Li4Cu2Mn3F18 (C2)

The starting structure is that of Li2FeF6 (C2), with Fe replaced by Mn, and the Li on one of its sites replaced by Cu.

Method
VASP relaxed the atoms and the lattice in PBE+U, with PBE PAW potentials (Li_sv, F, Mn_pv, Cu), a 520 eV cutoff, Gaussian smearing of 0.05 eV, U = 3.9 eV on Mn d and 3×3×5 k-points along the computed cell's own vectors. r2SCAN was run once at that geometry, with no U, from the same starting spins. The spins are collinear and spin–orbit coupling is left out, so no moment has an orbital part. An atom's moment is the part within a sphere round it, so the atoms' moments needn't add up to the cell's. In a test, such moments on V to Ni lay typically 0.2 to 0.4 μB from measured ordered moments. In a test, a search of spin orders like the one below ended with antiparallel spins for three in four known antiferromagnets, and with parallel ones for seven in eight ferromagnets.

Computing times, on virtual CPUs of a shared server
Method | k-points | Work | Runs | Total CPU time
PBE+U (VASP) | 3×3×5 | 1 cell of 27 atoms, relaxed | 7 | 7.9 h
r2SCAN (VASP) | 3×3×5 | 1 cell of 27 atoms, fixed geometry | 1 | 2.1 h
A total includes any relaxation, mostly from another method's geometry, and further runs for band edges, spin states, other properties or references, whose cells and meshes can differ.

The PBE+U formation energy is against the pure elements, each relaxed by the same method but with no U on Mn. It includes the fitted corrections of Wang et al. (2021) that the Materials Project uses: −0.462 eV for each F and −1.668 eV for each Mn. In a test on known compounds, such values lay typically 0.05 eV per atom from measured enthalpies, and over 0.18 in one case of ten. It doesn't show whether the crystal is stable against other compounds.

Structure
The crystal is monoclinic, C2 (No. 5), with a = 15.046 Å, b = 8.948 Å, c = 4.697 Å, β = 92.9°. These and the sites are of the conventional cell, and the computed one has 27 atoms.

Element | Site | Position | Spin moment in PBE+U (μB) | Spin moment in r2SCAN (μB)
Li | 4c | 0.3148, 0.6931, 0.0389 | 0.00 | 0.00
Li | 2b | 0, 0.3092, 1/2 | 0.00 | 0.00
Li | 2a | 0, 0.6292, 0 | 0.00 | 0.00
F | 4c | 0.0530, 0.1584, 0.2280 | −0.01 | 0.02
F | 4c | 0.1198, 0.3405, 0.7031 | −0.01 | 0.01
F | 4c | 0.2360, 0.3272, 0.2479 | −0.04 | −0.02
F | 4c | 0.0571, 0.4821, 0.2517 | 0.00 | 0.02
F | 4c | 0.1018, 0.0179, 0.7926 | −0.02 | 0.01
F | 4c | 0.2769, 0.4900, 0.6899 | −0.07 | −0.05
F | 4c | 0.2088, 0.6443, 0.2446 | −0.01 | 0.01
F | 4c | 0.3962, 0.1741, 0.3007 | −0.04 | −0.02
F | 4c | 0.0502, 0.8599, 0.2298 | −0.05 | −0.02
Mn | 4c | 0.1635, 0.4927, 0.4742 | 3.83 | 3.74
Mn | 2a | 0, 0.0163, 0 | 3.10 | 2.89
Cu | 4c | 0.3458, 0.3424, 0.4859 | −0.73 | −0.77

Results
Property | Method and value
Net spin moment of the 27-atom cell | PBE+U gives 9.00 μB, r2SCAN gives 9.00 μB
Formation energy | PBE+U gives −2.652 eV/atom
Volume | PBE+U gives 11.70 Å³ per atom

In PBE+U the state given has antiparallel spins that don't cancel, and a gap at the computed k-points. Its spins started with sizes of 5 μB on Mn and 1 μB on Cu. The crystal was first relaxed from a start with parallel spins, and two other patterns of signs were then tried at that geometry. The lower lay 6 meV per atom of Cu or Mn below the first state, so it was relaxed in its turn and is the one given. The first had parallel spins, with a net moment of 13.00 μB for this cell. So small a difference leaves the true order open. The relaxation kept the symmetry of the atoms and their starting spins. Any distortions of under 0.02 Å were then averaged out.